Relaxed structures: BiTeF

In BiTeF, one Te atom in 8 was replaced by As, Sb or I. All runs used one cell of 24 atoms, in which the atoms and the lattice relaxed.

As substituting for Te in BiTeF (P63mc), 1 in 8, relaxed in r2SCAN+D3(BJ):
{"group": "P3m1", "cell": {"a": 8.354, "c": 10.293}, "sites": [["As", "1a", 0, 0, 0.27], ["Bi", "1a", 0, 0, 0.5819], ["Bi", "1b", "1/3", "2/3", 0.1073], ["Bi", "3d", 0.3238, 0.1619, 0.1186], ["Bi", "3d", 0.5015, 0.003, 0.6106], ["F", "1c", "2/3", "1/3", 0.0379], ["F", "1c", "2/3", "1/3", 0.5321], ["F", "3d", 0.1645, 0.3289, 0.5255], ["F", "3d", 0.1714, 0.3427, 0.032], ["Te", "1b", "1/3", "2/3", 0.7791], ["Te", "3d", 0.0011, 0.5006, 0.2829], ["Te", "3d", 0.323, 0.1615, 0.7758]]}

As substituting for Te in BiTeF (P63mc), 1 in 8, relaxed in rVV10:
{"group": "P3m1", "cell": {"a": 8.494, "c": 10.354}, "sites": [["As", "1a", 0, 0, 0.2705], ["Bi", "1a", 0, 0, 0.5831], ["Bi", "1b", "1/3", "2/3", 0.1093], ["Bi", "3d", 0.3242, 0.1621, 0.1175], ["Bi", "3d", 0.5013, 0.0026, 0.6117], ["F", "1c", "2/3", "1/3", 0.0337], ["F", "1c", "2/3", "1/3", 0.5307], ["F", "3d", 0.1655, 0.331, 0.5242], ["F", "3d", 0.171, 0.3419, 0.0294], ["Te", "1b", "1/3", "2/3", 0.7814], ["Te", "3d", 0.0001, 0.5, 0.2842], ["Te", "3d", 0.3224, 0.1612, 0.7783]]}

Sb substituting for Te in BiTeF (P63mc), 1 in 8, relaxed in r2SCAN+D3(BJ):
{"group": "P3m1", "cell": {"a": 8.392, "c": 10.384}, "sites": [["Bi", "1a", 0, 0, 0.5982], ["Bi", "1b", "1/3", "2/3", 0.102], ["Bi", "3d", 0.3311, 0.1656, 0.1158], ["Bi", "3d", 0.5008, 0.0016, 0.6085], ["F", "1c", "2/3", "1/3", 0.0285], ["F", "1c", "2/3", "1/3", 0.5336], ["F", "3d", 0.1676, 0.3351, 0.5305], ["F", "3d", 0.1733, 0.3466, 0.0308], ["Sb", "1a", 0, 0, 0.2826], ["Te", "1b", "1/3", "2/3", 0.7765], ["Te", "3d", 0.0002, 0.5001, 0.2788], ["Te", "3d", 0.3286, 0.1643, 0.7767]]}

Sb substituting for Te in BiTeF (P63mc), 1 in 8, relaxed in rVV10:
{"group": "P3m1", "cell": {"a": 8.523, "c": 10.454}, "sites": [["Bi", "1a", 0, 0, 0.6009], ["Bi", "1b", "1/3", "2/3", 0.1046], ["Bi", "3d", 0.3308, 0.1654, 0.1147], ["Bi", "3d", 0.5005, 0.0011, 0.6092], ["F", "1c", "2/3", "1/3", 0.0238], ["F", "1c", "2/3", "1/3", 0.5315], ["F", "3d", 0.1684, 0.3368, 0.5287], ["F", "3d", 0.1723, 0.3446, 0.0283], ["Sb", "1a", 0, 0, 0.2836], ["Te", "1b", "1/3", "2/3", 0.779], ["Te", "3d", 0.3292, 0.1646, 0.7794], ["Te", "3d", 0.5002, 0.0004, 0.2803]]}

I substituting for Te in BiTeF (P63mc), 1 in 8, relaxed in r2SCAN+D3(BJ):
{"group": "P3m1", "cell": {"a": 8.356, "c": 10.752}, "sites": [["Bi", "1a", 0, 0, 0.6111], ["Bi", "1b", "1/3", "2/3", 0.1153], ["Bi", "3d", 0.0015, 0.5008, 0.6111], ["Bi", "3d", 0.3414, 0.1707, 0.0987], ["F", "1c", "2/3", "1/3", 0.0285], ["F", "1c", "2/3", "1/3", 0.5349], ["F", "3d", 0.1563, 0.3126, 0.0362], ["F", "3d", 0.17, 0.34, 0.5352], ["I", "1a", 0, 0, 0.2866], ["Te", "1b", "1/3", "2/3", 0.779], ["Te", "3d", 0.3325, 0.1663, 0.7768], ["Te", "3d", 0.5021, 0.0041, 0.2718]]}

I substituting for Te in BiTeF (P63mc), 1 in 8, relaxed in rVV10:
{"group": "P3m1", "cell": {"a": 8.479, "c": 10.78}, "sites": [["Bi", "1a", 0, 0, 0.6111], ["Bi", "1b", "1/3", "2/3", 0.1153], ["Bi", "3d", 0.0016, 0.5008, 0.6107], ["Bi", "3d", 0.3413, 0.1706, 0.0995], ["F", "1c", "2/3", "1/3", 0.026], ["F", "1c", "2/3", "1/3", 0.5314], ["F", "3d", 0.1576, 0.3153, 0.0338], ["F", "3d", 0.1696, 0.3392, 0.5319], ["I", "1a", 0, 0, 0.2892], ["Te", "1b", "1/3", "2/3", 0.7817], ["Te", "3d", 0.333, 0.1665, 0.7789], ["Te", "3d", 0.5022, 0.0044, 0.2752]]}
